Relaxed structures: Mo2AsP

In Mo2AsP, every As atom was replaced by Si, Sn or Sb. Each began in the structure of Mo2AsP, and the atoms and the lattice relaxed within its symmetry.

Mo2AsP (Pmn21), relaxed in r2SCAN (our DFT code):
{"group": "Pmn2_1", "cell": {"a": 3.314, "b": 5.889, "c": 6.313}, "sites": [["As", "2a", 0, 0.9401, 0.4319], ["Mo", "2a", 0, 0.2761, 0.6861], ["Mo", "2a", 0, 0.7503, 0.8133], ["P", "2a", 0, 0.4388, 0.0687]]}

Mo2AsP (Pmn21), relaxed in AM05 (VASP):
{"group": "Pmn2_1", "cell": {"a": 3.244, "b": 5.81, "c": 6.32}, "sites": [["As", "2a", 0, 0.9356, 0.4359], ["Mo", "2a", 0, 0.2756, 0.6872], ["Mo", "2a", 0, 0.7493, 0.8122], ["P", "2a", 0, 0.4342, 0.0648]]}

Mo2AsP (Pmn21), relaxed in SG4 (VASP):
{"group": "Pmn2_1", "cell": {"a": 3.246, "b": 5.819, "c": 6.329}, "sites": [["As", "2a", 0, 0.9352, 0.4361], ["Mo", "2a", 0, 0.2756, 0.6872], ["Mo", "2a", 0, 0.7495, 0.8122], ["P", "2a", 0, 0.4338, 0.0646]]}

Mo2AsP (Pmn21), relaxed in r2SCAN+SOC (our DFT code):
{"group": "Pmn2_1", "cell": {"a": 3.314, "b": 5.89, "c": 6.313}, "sites": [["As", "2a", 0, 0.9402, 0.4319], ["Mo", "2a", 0, 0.2761, 0.6862], ["Mo", "2a", 0, 0.7503, 0.8133], ["P", "2a", 0, 0.4389, 0.0687]]}

Mo2AsP (Pmn21), relaxed in HSE06 (our DFT code):
{"group": "Pmn2_1", "cell": {"a": 3.273, "b": 5.847, "c": 6.286}, "sites": [["As", "2a", 0, 0.9372, 0.4331], ["Mo", "2a", 0, 0.276, 0.6857], ["Mo", "2a", 0, 0.7504, 0.814], ["P", "2a", 0, 0.4349, 0.0672]]}

Mo2SiP (Pmn21), relaxed in PBEsol (our DFT code):
{"group": "Pmn2_1", "cell": {"a": 3.146, "b": 5.66, "c": 6.46}, "sites": [["Mo", "2a", 0, 0.2682, 0.6849], ["Mo", "2a", 0, 0.7477, 0.8149], ["P", "2a", 0, 0.415, 0.0569], ["Si", "2a", 0, 0.9229, 0.4433]]}

Mo2SiP (Pmn21), relaxed in r2SCAN+SOC (our DFT code):
{"group": "Pmn2_1", "cell": {"a": 3.197, "b": 5.672, "c": 6.462}, "sites": [["Mo", "2a", 0, 0.2669, 0.6842], ["Mo", "2a", 0, 0.7491, 0.8154], ["P", "2a", 0, 0.414, 0.0586], ["Si", "2a", 0, 0.9217, 0.4418]]}

Mo2SiP (Pmn21), relaxed in HSE06 (our DFT code):
{"group": "Pmn2_1", "cell": {"a": 3.175, "b": 5.644, "c": 6.423}, "sites": [["Mo", "2a", 0, 0.2688, 0.684], ["Mo", "2a", 0, 0.7473, 0.8159], ["P", "2a", 0, 0.4127, 0.0581], ["Si", "2a", 0, 0.9222, 0.442]]}

Mo2SnP (Pmn21), relaxed in PBEsol (our DFT code):
{"group": "Pmn2_1", "cell": {"a": 3.198, "b": 6.3, "c": 6.575}, "sites": [["Mo", "2a", 0, 0.3043, 0.6821], ["Mo", "2a", 0, 0.7118, 0.8181], ["P", "2a", 0, 0.4254, 0.061], ["Sn", "2a", 0, 0.943, 0.4388]]}

Mo2SnP (Pmn21), relaxed in r2SCAN+SOC (our DFT code):
{"group": "Pmn2_1", "cell": {"a": 3.265, "b": 6.28, "c": 6.608}, "sites": [["Mo", "2a", 0, 0.303, 0.6815], ["Mo", "2a", 0, 0.7124, 0.8179], ["P", "2a", 0, 0.4259, 0.0638], ["Sn", "2a", 0, 0.942, 0.4367]]}

Mo2SnP (Pmn21), relaxed in HSE06 (our DFT code):
{"group": "Pmn2_1", "cell": {"a": 3.215, "b": 6.276, "c": 6.578}, "sites": [["Mo", "2a", 0, 0.305, 0.6818], ["Mo", "2a", 0, 0.711, 0.8183], ["P", "2a", 0, 0.4243, 0.0619], ["Sn", "2a", 0, 0.9425, 0.438]]}

Mo2SbP (Pmn21), relaxed in PBEsol (our DFT code):
{"group": "Pmn2_1", "cell": {"a": 3.302, "b": 6.235, "c": 6.453}, "sites": [["Mo", "2a", 0, 0.2986, 0.6851], ["Mo", "2a", 0, 0.7256, 0.814], ["P", "2a", 0, 0.4351, 0.0654], ["Sb", "2a", 0, 0.9432, 0.4355]]}

Mo2SbP (Pmn21), relaxed in AM05 (VASP):
{"group": "Pmn2_1", "cell": {"a": 3.282, "b": 6.223, "c": 6.447}, "sites": [["Mo", "2a", 0, 0.2988, 0.6852], ["Mo", "2a", 0, 0.7252, 0.8139], ["P", "2a", 0, 0.4342, 0.0646], ["Sb", "2a", 0, 0.9426, 0.4363]]}

Mo2SbP (Pmn21), relaxed in SG4 (VASP):
{"group": "Pmn2_1", "cell": {"a": 3.282, "b": 6.235, "c": 6.454}, "sites": [["Mo", "2a", 0, 0.2987, 0.6852], ["Mo", "2a", 0, 0.7255, 0.814], ["P", "2a", 0, 0.4337, 0.0643], ["Sb", "2a", 0, 0.9424, 0.4366]]}

Mo2SbP (Pmn21), relaxed in r2SCAN+SOC (our DFT code):
{"group": "Pmn2_1", "cell": {"a": 3.375, "b": 6.216, "c": 6.494}, "sites": [["Mo", "2a", 0, 0.297, 0.6838], ["Mo", "2a", 0, 0.7274, 0.8142], ["P", "2a", 0, 0.4379, 0.0694], ["Sb", "2a", 0, 0.943, 0.4326]]}

Mo2SbP (Pmn21), relaxed in HSE06 (our DFT code):
{"group": "Pmn2_1", "cell": {"a": 3.345, "b": 6.159, "c": 6.461}, "sites": [["Mo", "2a", 0, 0.2968, 0.6827], ["Mo", "2a", 0, 0.7294, 0.8152], ["P", "2a", 0, 0.4357, 0.069], ["Sb", "2a", 0, 0.9412, 0.4331]]}

Mo2SnP (Pmn21), held on the lattice of Mo2AsP, relaxed in r2SCAN (our DFT code):
{"group": "Pmn2_1", "cell": {"a": 3.313, "b": 5.889, "c": 6.314}, "sites": [["Mo", "2a", 0, 0.2997, 0.6804], ["Mo", "2a", 0, 0.7207, 0.8207], ["P", "2a", 0, 0.4143, 0.0655], ["Sn", "2a", 0, 0.9341, 0.4334]]}

Mo2SnP (Pmn21), held on the lattice of Mo2AsP, relaxed in PBEsol (our DFT code):
{"group": "Pmn2_1", "cell": {"a": 3.26, "b": 5.828, "c": 6.32}, "sites": [["Mo", "2a", 0, 0.2991, 0.6808], ["Mo", "2a", 0, 0.7211, 0.82], ["P", "2a", 0, 0.4147, 0.064], ["Sn", "2a", 0, 0.9337, 0.4352]]}

Mo2SnP (Pmn21), held on the lattice of Mo2AsP, relaxed in r2SCAN+SOC (our DFT code):
{"group": "Pmn2_1", "cell": {"a": 3.314, "b": 5.89, "c": 6.313}, "sites": [["Mo", "2a", 0, 0.2996, 0.6804], ["Mo", "2a", 0, 0.7209, 0.8207], ["P", "2a", 0, 0.4145, 0.0656], ["Sn", "2a", 0, 0.934, 0.4334]]}

Mo2SnP (Pmn21), held on the lattice of Mo2AsP, relaxed in HSE06 (our DFT code):
{"group": "Pmn2_1", "cell": {"a": 3.273, "b": 5.846, "c": 6.286}, "sites": [["Mo", "2a", 0, 0.3004, 0.6808], ["Mo", "2a", 0, 0.7196, 0.8208], ["P", "2a", 0, 0.4126, 0.0642], ["Sn", "2a", 0, 0.9343, 0.4342]]}
